Relaxed structures: In3P2As

Films of In3P2As with (100) faces were cut to different thicknesses. Each has the bulk's composition, and bare surfaces. Indices refer to the conventional cell of the ordered crystal (Imm2). On the cubic axes of the simpler crystal in which P and As aren't told apart, (100) is of the type {110}. The in-plane lattice was held at the bulk's, and all atoms relaxed.

In3P2As (Imm2), relaxed in LDA (VASP):
{"group": "Imm2", "cell": {"a": 4.174, "b": 12.516, "c": 5.895}, "sites": [["As", "2a", 0, 0, 0.2486], ["In", "2b", 0, 0.5, 0.0103], ["In", "4d", 0, 0.1707, 0.9948], ["P", "4d", 0, 0.3327, 0.2508]]}

The (100) surface of In3P2As (Imm2), 4.2 Å film, relaxed in LDA (VASP):
12
Lattice="12.5161 0 0 0 5.8946 0 0 0 15.0872" pbc="T T F"
As 6.258 1.694 6.124
P 2.067 1.694 6.311
P 10.449 1.694 6.311
In 4.148 2.737 7.212
In 8.368 2.737 7.212
In 0 2.708 7.285
In 6.258 5.655 7.802
In 2.11 5.684 7.875
In 10.407 5.684 7.875
P 4.191 4.641 8.776
P 8.325 4.641 8.776
As 0 4.642 8.963

The (100) surface of In3P2As (Imm2), 6.3 Å film, relaxed in LDA (VASP):
18
Lattice="12.5161 0 0 0 5.8946 0 0 0 17.1743" pbc="T T F"
As 6.258 1.435 6.204
P 2.1 1.45 6.297
P 10.416 1.45 6.297
In 0 2.675 6.855
In 4.141 2.768 6.872
In 8.375 2.768 6.872
In 6.258 0.234 8.587
In 2.136 0.279 8.587
In 10.38 0.279 8.587
As 0 4.635 8.587
P 4.177 4.635 8.587
P 8.339 4.635 8.587
In 0 2.675 10.319
In 4.141 2.768 10.302
In 8.375 2.768 10.302
P 2.1 1.45 10.878
P 10.416 1.45 10.878
As 6.258 1.435 10.97

The (100) surface of In3P2As (Imm2), 8.3 Å film, relaxed in LDA (VASP):
24
Lattice="12.5161 0 0 0 5.8946 0 0 0 19.2615" pbc="T T F"
As 6.258 1.457 6.161
P 2.095 1.454 6.286
P 10.422 1.454 6.286
In 0 2.626 6.977
In 4.139 2.698 6.997
In 8.377 2.698 6.997
In 6.258 0.097 8.411
In 2.129 0.173 8.469
In 10.387 0.173 8.469
As 0 4.563 8.671
P 4.169 4.567 8.654
P 8.348 4.567 8.654
P 2.089 1.619 10.608
As 6.258 1.616 10.591
P 10.427 1.619 10.608
In 4.129 3.12 10.793
In 8.387 3.12 10.793
In 0 3.045 10.85
In 2.119 5.645 12.264
In 6.258 5.573 12.284
In 10.398 5.645 12.264
P 4.164 4.401 12.975
P 8.353 4.401 12.975
As 0 4.405 13.101
